Relaxed structures: Ti4AuN3

The amount of B in Ti4AuN3 was varied, by putting it in place of one N atom (site 2 of 2) in cells of 48 and 16 atoms. In each cell the atoms and the lattice relaxed.

Ti4AuN3 (P63/mmc), relaxed in PBEsol (our DFT code):
{"group": "P6_3/mmc", "cell": {"a": 2.975, "c": 23.263}, "sites": [["Au", "2c", "1/3", "2/3", 0.25], ["N", "2a", 0, 0, 0], ["N", "4f", "1/3", "2/3", 0.6053], ["Ti", "4e", 0, 0, 0.1529], ["Ti", "4f", "1/3", "2/3", 0.0533]]}

Ti4AuN3 (P63/mmc), relaxed in MS-PBEl (VASP):
{"group": "P6_3/mmc", "cell": {"a": 3.01, "c": 23.352}, "sites": [["Au", "2c", "1/3", "2/3", 0.25], ["N", "2a", 0, 0, 0], ["N", "4f", "1/3", "2/3", 0.6058], ["Ti", "4e", 0, 0, 0.1543], ["Ti", "4f", "1/3", "2/3", 0.0536]]}

Ti4AuN3 (P63/mmc), relaxed in HSE12s (our DFT code):
{"group": "P6_3/mmc", "cell": {"a": 2.974, "c": 23.308}, "sites": [["Au", "2c", "1/3", "2/3", 0.25], ["N", "2a", 0, 0, 0], ["N", "4f", "1/3", "2/3", 0.6045], ["Ti", "4e", 0, 0, 0.152], ["Ti", "4f", "1/3", "2/3", 0.0531]]}

Ti4AuN3 (P63/mmc), relaxed in HSE06 (our DFT code):
{"group": "P6_3/mmc", "cell": {"a": 2.981, "c": 23.344}, "sites": [["Au", "2c", "1/3", "2/3", 0.25], ["N", "2a", 0, 0, 0], ["N", "4f", "1/3", "2/3", 0.6046], ["Ti", "4e", 0, 0, 0.1522], ["Ti", "4f", "1/3", "2/3", 0.0533]]}

B substituting for N (site 2 of 2) in Ti4AuN3 (P63/mmc), 5.56% B, relaxed in r2SCAN (our DFT code):
{"group": "P31m", "cell": {"a": 5.213, "c": 23.378}, "sites": [["Au", "1a", 0, 0, 0.7505], ["Au", "2b", "1/3", "2/3", 0.7505], ["Au", "3c", 0, 0.6682, 0.2488], ["B", "1a", 0, 0, 0.3931], ["N", "1a", 0, 0, 0.1047], ["N", "2b", "1/3", "2/3", 0.1046], ["N", "2b", "1/3", "2/3", 0.3946], ["N", "3c", 0, 0.3327, 0.5016], ["N", "3c", 0, 0.3333, 0.9996], ["N", "3c", 0, 0.6665, 0.6061], ["N", "3c", 0, 0.6667, 0.8946], ["Ti", "1a", 0, 0, 0.5547], ["Ti", "1a", 0, 0, 0.9465], ["Ti", "2b", "1/3", "2/3", 0.554], ["Ti", "2b", "1/3", "2/3", 0.9464], ["Ti", "3c", 0, 0.3333, 0.8468], ["Ti", "3c", 0, 0.3333, 0.6541], ["Ti", "3c", 0, 0.3334, 0.1524], ["Ti", "3c", 0, 0.3441, 0.3454], ["Ti", "3c", 0, 0.6665, 0.0528], ["Ti", "3c", 0, 0.6681, 0.4477]]}

B substituting for N (site 2 of 2) in Ti4AuN3 (P63/mmc), 5.56% B, relaxed in PBEsol (our DFT code):
{"group": "P31m", "cell": {"a": 5.17, "c": 23.271}, "sites": [["Au", "1a", 0, 0, 0.7505], ["Au", "2b", "1/3", "2/3", 0.7505], ["Au", "3c", 0, 0.6687, 0.2488], ["B", "1a", 0, 0, 0.3931], ["N", "1a", 0, 0, 0.1048], ["N", "2b", "1/3", "2/3", 0.1048], ["N", "2b", "1/3", "2/3", 0.3946], ["N", "3c", 0, 0.3324, 0.5014], ["N", "3c", 0, 0.3333, 0.9997], ["N", "3c", 0, 0.6666, 0.6061], ["N", "3c", 0, 0.6667, 0.8947], ["Ti", "1a", 0, 0, 0.5542], ["Ti", "1a", 0, 0, 0.9466], ["Ti", "2b", "1/3", "2/3", 0.5539], ["Ti", "2b", "1/3", "2/3", 0.9466], ["Ti", "3c", 0, 0.3333, 0.8472], ["Ti", "3c", 0, 0.3333, 0.6537], ["Ti", "3c", 0, 0.3334, 0.1522], ["Ti", "3c", 0, 0.3447, 0.3454], ["Ti", "3c", 0, 0.6656, 0.4479], ["Ti", "3c", 0, 0.6666, 0.0529]]}

B substituting for N (site 2 of 2) in Ti4AuN3 (P63/mmc), 5.56% B, relaxed in HSE12s (our DFT code):
{"group": "P31m", "cell": {"a": 5.169, "c": 23.325}, "sites": [["Au", "1a", 0, 0, 0.7505], ["Au", "2b", "1/3", "2/3", 0.7506], ["Au", "3c", 0, 0.6675, 0.2487], ["B", "1a", 0, 0, 0.3937], ["N", "1a", 0, 0, 0.104], ["N", "2b", "1/3", "2/3", 0.1039], ["N", "2b", "1/3", "2/3", 0.3953], ["N", "3c", 0, 0.3328, 0.5016], ["N", "3c", 0, 0.3333, 0.9996], ["N", "3c", 0, 0.6662, 0.6053], ["N", "3c", 0, 0.6668, 0.8954], ["Ti", "1a", 0, 0, 0.5549], ["Ti", "1a", 0, 0, 0.9468], ["Ti", "2b", "1/3", "2/3", 0.5536], ["Ti", "2b", "1/3", "2/3", 0.9467], ["Ti", "3c", 0, 0.3332, 0.848], ["Ti", "3c", 0, 0.3333, 0.6529], ["Ti", "3c", 0, 0.3335, 0.1513], ["Ti", "3c", 0, 0.3438, 0.3465], ["Ti", "3c", 0, 0.6661, 0.0526], ["Ti", "3c", 0, 0.6694, 0.448]]}

B substituting for N (site 2 of 2) in Ti4AuN3 (P63/mmc), 5.56% B, relaxed in HSE06 (our DFT code):
{"group": "P31m", "cell": {"a": 5.182, "c": 23.355}, "sites": [["Au", "1a", 0, 0, 0.7505], ["Au", "2b", "1/3", "2/3", 0.7505], ["Au", "3c", 0, 0.6677, 0.2487], ["B", "1a", 0, 0, 0.3936], ["N", "1a", 0, 0, 0.1042], ["N", "2b", "1/3", "2/3", 0.1042], ["N", "2b", "1/3", "2/3", 0.3951], ["N", "3c", 0, 0.3327, 0.5015], ["N", "3c", 0, 0.3333, 0.9997], ["N", "3c", 0, 0.6662, 0.6054], ["N", "3c", 0, 0.6668, 0.8953], ["Ti", "1a", 0, 0, 0.555], ["Ti", "1a", 0, 0, 0.9467], ["Ti", "2b", "1/3", "2/3", 0.5537], ["Ti", "2b", "1/3", "2/3", 0.9465], ["Ti", "3c", 0, 0.3332, 0.8479], ["Ti", "3c", 0, 0.3334, 0.653], ["Ti", "3c", 0, 0.3335, 0.1516], ["Ti", "3c", 0, 0.3437, 0.3462], ["Ti", "3c", 0, 0.6661, 0.0528], ["Ti", "3c", 0, 0.6692, 0.4478]]}

B substituting for N (site 2 of 2) in Ti4AuN3 (P63/mmc), 16.7% B, relaxed in r2SCAN (our DFT code):
16
Lattice="3.0271 0 0 -1.5135 2.6215 0 0 0 23.4769" pbc="T T T"
N 0 0 0.037
Ti 0 1.748 1.273
N 1.514 0.874 2.481
Ti 0 0 3.592
Au 0 1.748 5.836
Ti 0 0 8.075
N 1.514 0.874 9.187
Ti 0 1.748 10.409
N 0 0 11.622
Ti 1.514 0.874 12.866
B 0 1.748 14.229
Ti 0 0 15.479
Au 1.514 0.874 17.703
Ti 0 0 19.953
N 0 1.748 21.064
Ti 1.514 0.874 22.271

B substituting for N (site 2 of 2) in Ti4AuN3 (P63/mmc), 16.7% B, relaxed in PBEsol (our DFT code):
16
Lattice="3.0001 0 0 -1.5 2.5981 0 0 0 23.3806" pbc="T T T"
N 0 0 0.035
Ti 0 1.732 1.266
N 1.5 0.866 2.47
Ti 0 0 3.569
Au 0 1.732 5.813
Ti 0 0 8.052
N 1.5 0.866 9.149
Ti 0 1.732 10.367
N 0 0 11.582
Ti 1.5 0.866 12.794
B 0 1.732 14.167
Ti 0 0 15.422
Au 1.5 0.866 17.631
Ti 0 0 19.879
N 0 1.732 20.977
Ti 1.5 0.866 22.182

B substituting for N (site 2 of 2) in Ti4AuN3 (P63/mmc), 16.7% B, relaxed in MS-PBEl (VASP):
16
Lattice="3.0366 0 0 -1.5183 2.6298 0 0 0 23.4786" pbc="T T T"
N 0 0 0.038
Ti 0 1.753 1.28
N 1.518 0.877 2.492
Ti 0 0 3.619
Au 0 1.753 5.834
Ti 0 0 8.043
N 1.518 0.877 9.175
Ti 0 1.753 10.398
N 0 0 11.622
Ti 1.518 0.877 12.873
B 0 1.753 14.239
Ti 0 0 15.511
Au 1.518 0.877 17.708
Ti 0 0 19.932
N 0 1.753 21.058
Ti 1.518 0.877 22.269

B substituting for N (site 2 of 2) in Ti4AuN3 (P63/mmc), 16.7% B, relaxed in HSE12s (our DFT code):
16
Lattice="3.0021 0 0 -1.5011 2.5999 0 0 0 23.4327" pbc="T T T"
N 0 0 0.04
Ti 0 1.733 1.268
N 1.501 0.867 2.457
Ti 0 0 3.557
Au 0 1.733 5.823
Ti 0 0 8.084
N 1.501 0.867 9.186
Ti 0 1.733 10.389
N 0 0 11.596
Ti 1.501 0.867 12.835
B 0 1.733 14.183
Ti 0 0 15.422
Au 1.501 0.867 17.675
Ti 0 0 19.947
N 0 1.733 21.048
Ti 1.501 0.867 22.237

B substituting for N (site 2 of 2) in Ti4AuN3 (P63/mmc), 16.7% B, relaxed in HSE06 (our DFT code):
16
Lattice="3.0097 0 0 -1.5048 2.6064 0 0 0 23.4492" pbc="T T T"
N 0 0 0.038
Ti 0 1.738 1.27
N 1.505 0.869 2.461
Ti 0 0 3.563
Au 0 1.738 5.828
Ti 0 0 8.087
N 1.505 0.869 9.191
Ti 0 1.738 10.397
N 0 0 11.609
Ti 1.505 0.869 12.848
B 0 1.738 14.198
Ti 0 0 15.442
Au 1.505 0.869 17.682
Ti 0 0 19.952
N 0 1.738 21.056
Ti 1.505 0.869 22.245

B substituting for N (site 2 of 2) in Ti4AuN3 (P63/mmc), 16.7% B, relaxed in LDA (SIESTA):
16
Lattice="2.9838 0 0 -1.4919 2.5841 0 0 0 23.2191" pbc="T T T"
N 0 0 0.033
Ti 0 1.723 1.259
N 1.492 0.861 2.46
Ti 0 0 3.553
Au 0 1.723 5.775
Ti 0 0 7.993
N 1.492 0.861 9.082
Ti 0 1.723 10.298
N 0 0 11.507
Ti 1.492 0.861 12.71
B 0 1.723 14.074
Ti 0 0 15.315
Au 1.492 0.861 17.506
Ti 0 0 19.73
N 0 1.723 20.823
Ti 1.492 0.861 22.025
